Relaxed structures: PdAu2Zn2

Films of PdAu2Zn2 were cut with (0001) or (10-11) faces. Each has the bulk's composition, and bare surfaces. Indices refer to the conventional cell of the ordered crystal (R-3m). The in-plane lattice was held at the bulk's, and all atoms relaxed.

The (0001) surface of PdAu2Zn2 (R-3m), 9.5 Å film, relaxed in r2SCAN:
10
Lattice="4.3098 0 0 -2.1549 3.7324 0 0 0 21.1693" pbc="T T F"
Au 0 0 6.667
Zn 0 2.488 7.167
Pd 2.155 1.244 8.131
Zn 0 0 9.23
Au 0 2.488 9.926
Au 2.155 1.244 11.244
Zn 0 0 11.939
Pd 0 2.488 13.039
Zn 2.155 1.244 14.003
Au 0 0 14.502

The (0001) surface of PdAu2Zn2 (R-3m), 9.5 Å film, relaxed in PBEsol:
10
Lattice="4.2938 0 0 -2.1469 3.7186 0 0 0 21.1693" pbc="T T F"
Au 0 0 6.715
Zn 0 2.479 7.209
Pd 2.147 1.24 8.166
Zn 0 0 9.253
Au 0 2.479 9.943
Au 2.147 1.24 11.226
Zn 0 0 11.916
Pd 0 2.479 13.003
Zn 2.147 1.24 13.961
Au 0 0 14.455

The (10-11) surface of PdAu2Zn2 (R-3m), 10.8 Å film, relaxed in r2SCAN:
15
Lattice="4.3098 0 0 -2.1549 4.962 0 0 0 23.0622" pbc="T T F"
Zn 2.155 3.447 6.643
Au 0 1.032 7.192
Pd 0 3.964 7.885
Au 2.155 1.909 8.698
Zn 2.155 4.533 9.36
Zn 0 2.479 10.069
Au 2.155 0.051 10.78
Pd 2.155 3.05 11.531
Au 0 1.086 12.282
Zn 0 3.62 12.993
Zn 2.155 1.567 13.702
Au 2.155 4.19 14.364
Pd 0 2.135 15.177
Au 2.155 0.106 15.87
Zn 2.155 2.652 16.419

The (10-11) surface of PdAu2Zn2 (R-3m), 10.8 Å film, relaxed in PBEsol:
15
Lattice="4.2938 0 0 -2.1469 4.8904 0 0 0 23.0622" pbc="T T F"
Zn 2.147 3.411 6.657
Au 0 1.065 7.203
Pd 0 3.94 7.909
Au 2.147 1.893 8.71
Zn 2.147 4.501 9.368
Zn 0 2.435 10.074
Au 2.147 0.063 10.785
Pd 2.147 3.006 11.531
Au 0 1.058 12.277
Zn 0 3.576 12.988
Zn 2.147 1.51 13.694
Au 2.147 4.118 14.352
Pd 0 2.072 15.153
Au 2.147 0.056 15.859
Zn 2.147 2.6 16.405
